Computed properties of La3Sc3Zn2C2 (P-4m2)

La3Sc3Zn2C2 was derived from La3Sc3Tl2C2 (P-4m2; itself made from La3InC by substitution) by replacing Tl by Zn.

How was it computed?
PBEsol: plane-wave DFT (Quantum ESPRESSO), gave the structure
PET-MAD-S 1.6: machine-learned potential, relaxed for itself

Computing times, on virtual CPUs of a shared server
Method | k-points | One run
PBEsol (Quantum ESPRESSO) | 7×7×4 | 3 min on 8 CPUs
PET-MAD-S 1.6 | n/a | under 1 s on 1 CPU
One run is the wall time to compute the 10-atom cell from scratch, at fixed geometry with those k-points, plus any analysis of its bands, orbitals and charges, which differs between methods.

A machine-learned potential finds that this structure, once disturbed, distorts and gains at least 25 meV per atom. The density of states is a broadened average over interpolated bands, and can be 20% or more from the value at the Fermi level itself. The formation energy's elemental references include diamond-cubic C.

Where are the atoms?
Tetragonal, P-4m2 (No. 115), with a = 4.696 Å, c = 9.747 Å
C 2f (1/2, 1/2, 0.221)
Sc 2g (1/2, 0, 0.217), 1b (1/2, 1/2, 0)
La 2g (0, 1/2, 0.272), 1c (1/2, 1/2, 1/2)
Zn 1a (0, 0, 0), 1d (0, 0, 1/2)

What is known of its stability?
At 0 K, PET-MAD-S 1.6 finds it unstable, with imaginary vibration at the zone centre (down to 38i cm⁻¹).

What does the calculation predict?
Method | Formation energy (eV/atom) | Volume per atom (Å³) | Density of states at E_F (states/eV per atom)
PBEsol | n/a | 21.49 | 0.88
PET-MAD-S 1.6 | −0.273 | 22.36 | n/a

It has no band gap in PBEsol, and the states at the Fermi level are mainly Sc d and La d.